Cd7HgSeTe7 (R3m)

Cd7HgSeTe7 was modelled from Cd7ZnSeTe7 (R3m; itself made from CdTe by substitution) by replacing Zn by Hg.

r2SCAN: meta-GGA DFT (VASP), gave the structure
HSE06: hybrid DFT (VASP), at the r2SCAN geometry
PBEsol: plane-wave DFT (VASP), relaxed for itself

Computing times, on virtual CPUs of a shared Intel Xeon server
Method | k-points | One run
r2SCAN (VASP) | 7×7×7 | 11 min on 16 CPUs
PBEsol (VASP) | 7×7×7 | 3.2 min on 12 CPUs
HSE06 (VASP) | 4×4×4 | 82 min on 16 CPUs
One run is the wall time to compute the 16-atom cell from scratch, at fixed geometry with those k-points, plus any analysis of its bands, orbitals and charges, which differs between methods. Semilocal runs correct the energies, forces and stresses of HSE06 (VASP) for a coarse k-mesh, and a single run's time leaves them out.

Spin-orbit coupling is left out of the properties listed below, though the crystal holds Hg and Te. The HSE06 k-mesh is coarse, which can put its gap about 0.05 eV off.

data_Cd7HgSeTe7
_symmetry_space_group_name_H-M 'R3m'
_symmetry_Int_Tables_number 160
_cell_length_a 4.604
_cell_length_b 4.604
_cell_length_c 90.112
_cell_angle_alpha 90
_cell_angle_beta 90
_cell_angle_gamma 120
loop_
_atom_site_label
_atom_site_fract_x
_atom_site_fract_y
_atom_site_fract_z
Hg1 0 0 0.5016
Se1 0 0 0.9067
Cd1 0 0 0.9991
Cd2 0 0 0.3747
Cd3 0 0 0.7503
Cd4 0 0 0.1259
Cd5 0 0 0.8771
Cd6 0 0 0.2479
Cd7 0 0 0.6235
Te1 0 0 0.0306
Te2 0 0 0.4062
Te3 0 0 0.7818
Te4 0 0 0.1573
Te5 0 0 0.5331
Te6 0 0 0.2794
Te7 0 0 0.655

Hg has 4 Te at 2.83 to 2.84 Å.

Band gap (eV): r2SCAN gives 0.56, HSE06 gives 0.94, PBEsol gives 0.14
Formation energy (eV/atom): r2SCAN gives −0.533, PBEsol gives −0.364
Volume per atom (Å³): r2SCAN gives 34.47, PBEsol gives 33.49
Harmonic-mean electron mass (m_e): r2SCAN gives 0.070
Harmonic-mean hole mass (m_e): r2SCAN gives 0.20

In r2SCAN the gap is direct; the valence edge is mainly Te p.

At 0 K, the machine-learned potential SevenNet-0 finds no imaginary vibration in a supercell of 64 atoms.